Relaxed structures: Mn3SnC

In Mn3SnC, one C atom in 8 was replaced by P or Ge. All runs used one cell of 40 atoms, in which the atoms and the lattice relaxed.

Mn3SnC (Pm-3m), spin-polarized, relaxed in r2SCAN:
{"group": "Pm-3m", "cell": {"a": 4.146}, "sites": [["C", "1b", 0.5, 0.5, 0.5], ["Mn", "3c", 0, 0.5, 0.5], ["Sn", "1a", 0, 0, 0]]}

P substituting for C in Mn3SnC (Pm-3m), 1 in 8, spin-polarized, relaxed in r2SCAN:
{"group": "Pm-3m", "cell": {"a": 8.404}, "sites": [["C", "1b", 0.5, 0.5, 0.5], ["C", "3c", 0, 0.5, 0.5], ["C", "3d", 0, 0, 0.5], ["Mn", "6e", 0, 0, 0.2691], ["Mn", "6f", 0.2512, 0.5, 0.5], ["Mn", "12h", 0, 0.2511, 0.5], ["P", "1a", 0, 0, 0], ["Sn", "8g", 0.25, 0.25, 0.25]]}

P substituting for C in Mn3SnC (Pm-3m), 1 in 8, spin-polarized, relaxed in PBEsol:
{"group": "Pm-3m", "cell": {"a": 7.755}, "sites": [["C", "1b", 0.5, 0.5, 0.5], ["C", "3c", 0, 0.5, 0.5], ["C", "3d", 0, 0, 0.5], ["Mn", "6e", 0, 0, 0.2665], ["Mn", "6f", 0.2507, 0.5, 0.5], ["Mn", "12h", 0, 0.2517, 0.5], ["P", "1a", 0, 0, 0], ["Sn", "8g", 0.2504, 0.2504, 0.2504]]}

Ge substituting for C in Mn3SnC (Pm-3m), 1 in 8, spin-polarized, relaxed in r2SCAN:
{"group": "Pm-3m", "cell": {"a": 8.436}, "sites": [["C", "1b", 0.5, 0.5, 0.5], ["C", "3c", 0, 0.5, 0.5], ["C", "3d", 0, 0, 0.5], ["Ge", "1a", 0, 0, 0], ["Mn", "6e", 0, 0, 0.2746], ["Mn", "6f", 0.2512, 0.5, 0.5], ["Mn", "12h", 0, 0.2516, 0.5], ["Sn", "8g", 0.2482, 0.2482, 0.2482]]}

Ge substituting for C in Mn3SnC (Pm-3m), 1 in 8, spin-polarized, relaxed in PBEsol:
{"group": "Pm-3m", "cell": {"a": 7.804}, "sites": [["C", "1b", 0.5, 0.5, 0.5], ["C", "3c", 0, 0.5, 0.5], ["C", "3d", 0, 0, 0.5], ["Ge", "1a", 0, 0, 0], ["Mn", "6e", 0, 0, 0.2753], ["Mn", "6f", 0.2513, 0.5, 0.5], ["Mn", "12h", 0, 0.2535, 0.5], ["Sn", "8g", 0.2495, 0.2495, 0.2495]]}
